Relaxed structures from a DFT study of Cr on Ga's site in Ga2O3 (C2/m); octahedral Ga site, neutral

They can include metastable forms, forms that only their symmetry keeps from distorting, and reference structures, such as a clean host or a free molecule. Many lattices were held, and may come from another functional.

A supercell with the defect (1 Cr, 35 Ga and 54 O atoms, net moment 3 μB), relaxed in r2SCAN:
90
Lattice="0 9.1397 0 7.5287 4.5699 -5.651 -10.8849 0 -5.6579" pbc="T T T"
O -3.65 6.093 -9.929
O -3.65 9.139 -9.928
O -3.65 12.187 -9.93
Ga -2.652 4.57 -9.638
Ga -2.653 7.616 -9.64
Ga -2.653 10.663 -9.64
O -5.92 4.571 -9.101
O 0.221 6.087 -9.109
O -5.921 7.618 -9.102
O 0.215 9.141 -9.098
O -5.919 10.663 -9.101
O 0.221 12.193 -9.109
O -2.185 4.57 -7.86
O -2.184 7.616 -7.862
O -2.184 10.662 -7.862
Ga -5.451 4.57 -7.323
Ga 0.688 6.09 -7.331
Ga -5.449 7.617 -7.325
Ga 0.689 9.14 -7.32
Ga -5.448 10.664 -7.324
Ga 0.689 12.191 -7.331
O -4.453 3.047 -7.032
O 1.686 4.571 -7.026
O -4.454 6.094 -7.032
O 1.684 7.615 -7.035
O -4.454 9.14 -7.028
O 1.685 10.666 -7.034
Ga -8.685 1.526 -6.707
Ga -2.54 3.046 -6.701
Ga -8.68 4.569 -6.703
Ga 3.598 4.57 -6.699
Ga -2.541 6.093 -6.7
Ga -8.686 7.613 -6.707
Ga 3.596 7.616 -6.698
Ga -2.54 9.139 -6.7
Ga 3.597 10.663 -6.698
O -6.788 1.524 -6.013
O -0.647 3.046 -6.014
O -6.787 4.57 -6.011
O 5.489 4.57 -6.006
O -0.646 6.092 -6.014
O -6.788 7.616 -6.013
O 5.489 7.618 -6.007
O -0.648 9.14 -6.01
O 5.49 10.662 -6.007
O -8.846 3.046 -5.301
O -2.707 4.57 -5.299
O -8.846 6.094 -5.301
O 3.431 6.094 -5.295
O -2.707 7.616 -5.298
O -8.852 9.14 -5.304
O 3.429 9.14 -5.296
O -2.708 10.663 -5.298
O 3.431 12.186 -5.295
Cr -6.955 9.14 -4.66
Ga -6.953 3.048 -4.606
Ga -0.814 4.57 -4.611
Ga -6.953 6.093 -4.606
Ga 5.322 6.094 -4.604
Ga -0.815 7.616 -4.609
Ga 5.323 9.14 -4.606
Ga -0.815 10.664 -4.609
Ga 5.322 12.187 -4.604
O -5.04 3.046 -4.276
O 1.096 4.569 -4.273
O -5.04 6.092 -4.276
O 1.097 7.616 -4.274
O -5.037 9.139 -4.261
O 1.097 10.662 -4.275
Ga -4.043 1.523 -3.983
Ga 2.093 3.046 -3.986
Ga -4.043 4.569 -3.986
Ga 2.094 6.092 -3.985
Ga -4.042 7.616 -3.984
Ga 2.093 9.139 -3.984
O -1.173 3.048 -3.449
O -1.173 6.093 -3.449
O -1.173 9.14 -3.448
O -3.569 1.525 -2.206
O 2.564 3.046 -2.207
O -3.573 4.569 -2.207
O 2.564 6.092 -2.207
O -3.569 7.614 -2.206
O 2.562 9.139 -2.205
Ga -0.706 3.048 -1.67
Ga -0.706 6.092 -1.671
Ga -0.707 9.14 -1.67
O 0.29 1.524 -1.38
O 0.293 4.57 -1.379
O 0.29 7.616 -1.38

A supercell with the defect (1 Cr, 63 Ga and 96 O atoms, net moment 3 μB), relaxed in r2SCAN:
160
Lattice="0 -12.1863 0 10.8849 0 5.6579 -2.7817 -6.0931 11.3065" pbc="T T T"
O -0.294 -10.663 1.379
O -0.294 -7.616 1.379
O -0.294 -4.57 1.378
O -0.294 -1.523 1.379
Ga 0.705 -12.186 1.67
Ga 0.703 -9.14 1.668
Ga 0.703 -6.093 1.669
Ga 0.703 -3.046 1.668
O 3.578 -10.67 2.199
O 3.574 -7.616 2.21
O 3.574 -4.571 2.21
O 3.578 -1.517 2.199
O 1.173 -12.186 3.448
O 1.174 -9.139 3.446
O 1.173 -6.093 3.447
O 1.174 -3.046 3.446
Ga 4.044 -10.667 3.977
Ga 4.045 -7.617 3.987
Ga 4.045 -4.569 3.987
Ga 4.045 -1.519 3.978
O 5.043 -12.186 4.283
O 5.04 -9.142 4.274
O 5.041 -6.093 4.278
O 5.041 -3.044 4.274
Ga 0.817 -13.709 4.607
Ga 6.953 -12.186 4.61
Ga 0.817 -10.662 4.607
Ga 6.952 -9.139 4.611
Ga 0.816 -7.616 4.606
Ga 6.954 -6.093 4.61
Ga 0.816 -4.569 4.606
Ga 6.952 -3.046 4.611
O 2.71 -13.709 5.295
O 8.845 -12.186 5.303
O 2.71 -10.663 5.295
O 8.845 -9.138 5.302
O 2.708 -7.616 5.298
O 8.845 -6.093 5.301
O 2.708 -4.57 5.298
O 8.845 -3.048 5.302
O 0.65 -12.186 6.01
O 6.787 -10.662 6.015
O 0.65 -9.14 6.01
O 6.786 -7.616 6.013
O 0.649 -6.093 6.01
O 6.786 -4.57 6.013
O 0.65 -3.046 6.01
O 6.787 -1.524 6.015
Ga 2.543 -12.187 6.698
Ga 8.679 -10.663 6.705
Ga 2.542 -9.141 6.7
Ga 8.679 -7.617 6.704
Ga 2.541 -6.094 6.701
Ga 8.679 -4.57 6.704
Ga 2.542 -3.046 6.7
Ga 8.679 -1.524 6.705
O -1.684 -13.709 7.031
O 4.453 -12.186 7.036
O -1.684 -10.664 7.031
O 4.453 -9.139 7.034
O -1.685 -7.617 7.032
O 4.452 -6.093 7.036
O -1.685 -4.57 7.032
O 4.453 -3.047 7.034
Ga -0.688 -15.232 7.32
Ga 5.45 -13.71 7.324
Ga -0.687 -12.186 7.322
Ga 5.449 -10.663 7.324
Ga -0.688 -9.14 7.32
Ga 5.45 -7.616 7.325
Ga -0.688 -6.093 7.321
Ga 5.45 -4.57 7.325
O 2.184 -13.71 7.86
O 8.322 -12.187 7.866
O 2.184 -10.664 7.86
O 8.322 -9.14 7.865
O 2.184 -7.617 7.862
O 8.322 -6.093 7.865
O 2.184 -4.57 7.862
O 8.322 -3.047 7.865
O -0.218 -15.232 9.099
O 5.919 -13.71 9.103
O -0.218 -12.186 9.1
O 5.918 -10.662 9.103
O -0.218 -9.14 9.099
O 5.917 -7.616 9.103
O -0.221 -6.093 9.1
O 5.917 -4.57 9.103
Ga 2.653 -13.709 9.639
Ga 8.793 -12.186 9.643
Ga 2.653 -10.664 9.639
Ga 8.792 -9.14 9.643
Ga 2.655 -7.617 9.638
Ga 8.792 -6.093 9.643
Ga 2.655 -4.569 9.638
Ga 8.792 -3.046 9.643
O 3.649 -15.232 9.931
O 9.789 -13.71 9.933
O 3.649 -12.186 9.931
O 9.789 -10.663 9.933
O 3.649 -9.14 9.931
O 9.789 -7.616 9.933
O 3.648 -6.093 9.936
O 9.789 -4.57 9.933
Ga -0.583 -16.753 10.256
Ga 5.562 -15.232 10.264
Ga -0.576 -13.709 10.261
Ga 5.562 -12.186 10.263
Ga -0.575 -10.663 10.261
Ga 5.562 -9.139 10.264
Ga -0.583 -7.619 10.256
Ga 5.562 -6.093 10.265
O 1.315 -16.756 10.95
O 1.315 -7.617 10.95
O 7.455 -15.233 10.954
O 1.317 -13.71 10.951
O 7.455 -12.186 10.954
O 1.317 -10.662 10.951
O 7.455 -9.14 10.954
O 7.455 -6.093 10.954
O -0.743 -15.233 11.662
O 5.396 -13.709 11.666
O -0.742 -12.186 11.664
O 5.396 -10.663 11.666
O -0.743 -9.139 11.662
O 5.395 -7.617 11.667
O -0.748 -6.093 11.659
O 5.395 -4.569 11.667
Cr 1.148 -6.093 12.302
Ga 1.15 -15.232 12.357
Ga 7.288 -13.71 12.357
Ga 1.15 -12.187 12.355
Ga 7.288 -10.664 12.357
Ga 1.15 -9.141 12.358
Ga 7.288 -7.617 12.357
Ga 7.288 -4.57 12.357
O 3.063 -15.233 12.687
O 3.062 -12.186 12.688
O 3.063 -9.14 12.687
O 3.067 -6.093 12.704
Ga 4.06 -16.756 12.982
Ga 4.059 -13.71 12.978
Ga 4.059 -10.663 12.978
Ga 4.06 -7.616 12.982
O 6.93 -15.232 13.517
O 6.931 -12.187 13.518
O 6.931 -9.141 13.517
O 6.93 -6.094 13.517
O 4.533 -16.754 14.759
O 4.529 -13.709 14.756
O 4.529 -10.662 14.756
O 4.534 -7.618 14.759
Ga 7.397 -15.232 15.295
Ga 7.4 -12.186 15.296
Ga 7.397 -9.142 15.295
Ga 7.396 -6.093 15.295
O 8.393 -16.756 15.584
O 8.397 -13.71 15.586
O 8.397 -10.663 15.586
O 8.393 -7.617 15.584

A supercell with the defect (1 Cr, 35 Ga and 54 O atoms, net moment 3 μB), relaxed in HSE06:
90
Lattice="0 9.1259 0 7.529 4.563 -5.6313 -10.8985 0 -5.6559" pbc="T T T"
O -3.66 6.083 -9.916
O -3.66 9.126 -9.916
O -3.66 12.168 -9.916
Ga -2.671 4.563 -9.624
Ga -2.673 7.604 -9.626
Ga -2.673 10.647 -9.626
O -5.913 4.563 -9.082
O 0.235 6.076 -9.085
O -5.913 7.606 -9.083
O 0.227 9.126 -9.072
O -5.912 10.647 -9.083
O 0.235 12.176 -9.085
O -2.213 7.605 -7.851
O -2.214 10.647 -7.852
O -2.214 4.563 -7.85
Ga -5.453 4.563 -7.307
Ga 0.69 6.081 -7.311
Ga -5.451 7.605 -7.31
Ga 0.691 9.126 -7.298
Ga -5.451 10.648 -7.31
Ga 0.69 12.172 -7.311
O -4.466 3.043 -7.017
O 1.679 4.564 -7.005
O -4.466 6.085 -7.017
O 1.677 7.603 -7.013
O -4.466 9.126 -7.013
O 1.677 10.65 -7.013
Ga -8.7 1.524 -6.704
Ga -2.549 3.042 -6.692
Ga -8.692 4.563 -6.7
Ga 3.593 4.563 -6.685
Ga -2.549 6.084 -6.691
Ga -8.7 7.602 -6.704
Ga 3.592 7.605 -6.684
Ga -2.549 9.126 -6.691
Ga 3.592 10.647 -6.684
O -6.8 1.518 -6.016
O -0.655 3.042 -6.011
O -6.8 4.563 -6.013
O 5.486 4.563 -5.997
O -0.654 6.084 -6.011
O -6.8 7.608 -6.015
O 5.486 7.607 -5.998
O -0.656 9.126 -6.007
O 5.486 10.646 -5.998
O -8.855 3.041 -5.289
O -2.712 4.563 -5.281
O -8.855 6.085 -5.289
O 3.431 6.085 -5.271
O -2.712 7.604 -5.28
O -8.86 9.126 -5.291
O 3.429 9.126 -5.272
O -2.713 10.647 -5.28
O 3.431 12.167 -5.271
Cr -6.963 9.125 -4.661
Ga -6.962 3.042 -4.597
Ga -0.818 4.563 -4.599
Ga -6.962 6.083 -4.597
Ga 5.323 6.084 -4.586
Ga -0.819 7.604 -4.596
Ga 5.323 9.126 -4.588
Ga -0.819 10.648 -4.596
Ga 5.323 12.169 -4.586
O -5.046 3.042 -4.277
O 1.096 4.562 -4.267
O -5.046 6.083 -4.277
O 1.096 7.604 -4.269
O -5.043 9.125 -4.262
O 1.096 10.646 -4.269
Ga -4.059 1.52 -3.984
Ga 2.083 3.042 -3.98
Ga -4.058 4.562 -3.986
Ga 2.083 6.083 -3.98
Ga -4.058 7.605 -3.984
Ga 2.083 9.126 -3.978
O -1.156 3.043 -3.438
O -1.157 6.083 -3.438
O -1.157 9.126 -3.437
O -3.594 1.522 -2.209
O 2.544 3.042 -2.204
O -3.598 4.563 -2.211
O 2.544 6.083 -2.204
O -3.594 7.603 -2.209
O 2.541 9.126 -2.203
Ga -0.7 3.044 -1.663
Ga -0.7 6.083 -1.663
Ga -0.701 9.126 -1.663
O 0.287 1.522 -1.372
O 0.291 4.563 -1.371
O 0.287 7.605 -1.372

A supercell with the defect (1 Cr, 35 Ga and 54 O atoms, net moment 3 μB), relaxed in PBEsol:
90
Lattice="0 9.148 0 7.5225 4.574 -5.6366 -10.8866 0 -5.6577" pbc="T T T"
O -3.655 6.096 -9.917
O -3.656 9.147 -9.915
O -3.655 12.199 -9.917
Ga -2.657 4.574 -9.625
Ga -2.664 7.622 -9.627
Ga -2.664 10.673 -9.627
O -5.933 4.575 -9.091
O 0.211 6.083 -9.101
O -5.932 7.625 -9.091
O 0.2 9.149 -9.083
O -5.931 10.673 -9.091
O 0.212 12.215 -9.101
O -2.181 7.622 -7.853
O -2.18 10.672 -7.853
O -2.183 4.574 -7.85
Ga -5.451 4.575 -7.317
Ga 0.685 6.094 -7.324
Ga -5.45 7.625 -7.317
Ga 0.687 9.149 -7.309
Ga -5.45 10.672 -7.316
Ga 0.686 12.204 -7.323
O -4.459 3.05 -7.026
O 1.68 4.575 -7.013
O -4.46 6.101 -7.026
O 1.676 7.621 -7.026
O -4.457 9.149 -7.023
O 1.677 10.677 -7.026
Ga -8.687 1.526 -6.707
Ga -2.544 3.048 -6.696
Ga -8.681 4.573 -6.703
Ga 3.592 4.574 -6.691
Ga -2.545 6.099 -6.695
Ga -8.687 7.62 -6.707
Ga 3.59 7.622 -6.69
Ga -2.543 9.147 -6.696
Ga 3.591 10.673 -6.69
O -6.79 1.517 -6.004
O -0.65 3.048 -6.006
O -6.789 4.573 -6.007
O 5.484 4.574 -5.993
O -0.65 6.098 -6.005
O -6.79 7.631 -6.003
O 5.485 7.624 -5.993
O -0.651 9.147 -6
O 5.485 10.672 -5.993
O -8.849 3.049 -5.301
O -2.712 4.574 -5.293
O -8.848 6.1 -5.301
O 3.425 6.1 -5.285
O -2.713 7.623 -5.293
O -8.845 9.148 -5.3
O 3.423 9.148 -5.287
O -2.714 10.672 -5.293
O 3.426 12.197 -5.285
Cr -6.957 9.148 -4.661
Ga -6.956 3.05 -4.6
Ga -0.817 4.574 -4.602
Ga -6.956 6.099 -4.6
Ga 5.318 6.099 -4.589
Ga -0.819 7.623 -4.599
Ga 5.317 9.149 -4.591
Ga -0.82 10.674 -4.599
Ga 5.318 12.199 -4.589
O -5.043 3.049 -4.274
O 1.094 4.573 -4.263
O -5.042 6.097 -4.273
O 1.094 7.622 -4.266
O -5.048 9.147 -4.26
O 1.094 10.672 -4.267
Ga -4.053 1.522 -3.981
Ga 2.087 3.048 -3.977
Ga -4.049 4.573 -3.983
Ga 2.087 6.098 -3.977
Ga -4.053 7.625 -3.982
Ga 2.086 9.147 -3.976
O -1.182 3.051 -3.444
O -1.182 6.098 -3.444
O -1.182 9.149 -3.443
O -3.564 1.525 -2.208
O 2.571 3.048 -2.202
O -3.568 4.573 -2.208
O 2.571 6.098 -2.202
O -3.564 7.622 -2.208
O 2.567 9.147 -2.201
Ga -0.703 3.051 -1.669
Ga -0.703 6.098 -1.669
Ga -0.704 9.148 -1.668
O 0.289 1.525 -1.378
O 0.293 4.575 -1.377
O 0.289 7.624 -1.378
